Relaxed structures: CsInCl2

In CsInCl2, every In atom was replaced by Na or Cu. Each began in the structure of CsInCl2, and the atoms and the lattice relaxed within its symmetry.

CsNaCl2 (Cmcm), held on the lattice of CsInCl2, relaxed in PBE (VASP):
{"group": "Cmcm", "cell": {"a": 4.422, "b": 22.105, "c": 6.204}, "sites": [["Cl", "4c", 0, 0.0822, 0.75], ["Cl", "4c", 0, 0.2152, 0.25], ["Cs", "4c", 0, 0.4168, 0.75], ["Na", "4c", 0, 0.2075, 0.75]]}
